Relaxed structures: WMoO6

In WMoO6 at 2.5 GPa, every Mo atom was replaced by Cr, Te or Re. Each began in the structure of WMoO6, and the atoms and the lattice relaxed at 2.5 GPa within its symmetry.

WTeO6 (P4cc), at 2.5 GPa, relaxed in PBEsol (VASP):
{"group": "P4cc", "cell": {"a": 5.213, "c": 7.622}, "sites": [["O", "2a", 0, 0, 0.4969], ["O", "2b", 0.5, 0.5, 0.0022], ["O", "8d", 0.1916, 0.3097, 0.7467], ["Te", "2a", 0, 0, 0.2466], ["W", "2b", 0.5, 0.5, 0.2676]]}

WReO6 (P4cc), at 2.5 GPa, relaxed in PBEsol (VASP):
{"group": "P4cc", "cell": {"a": 5.338, "c": 7.551}, "sites": [["O", "2a", 0, 0, 0], ["O", "2b", 0.5, 0.5, 0.5], ["O", "8d", 0.245, 0.251, 0.75], ["Re", "2a", 0, 0, 0.2501], ["W", "2b", 0.5, 0.5, 0.2499]]}
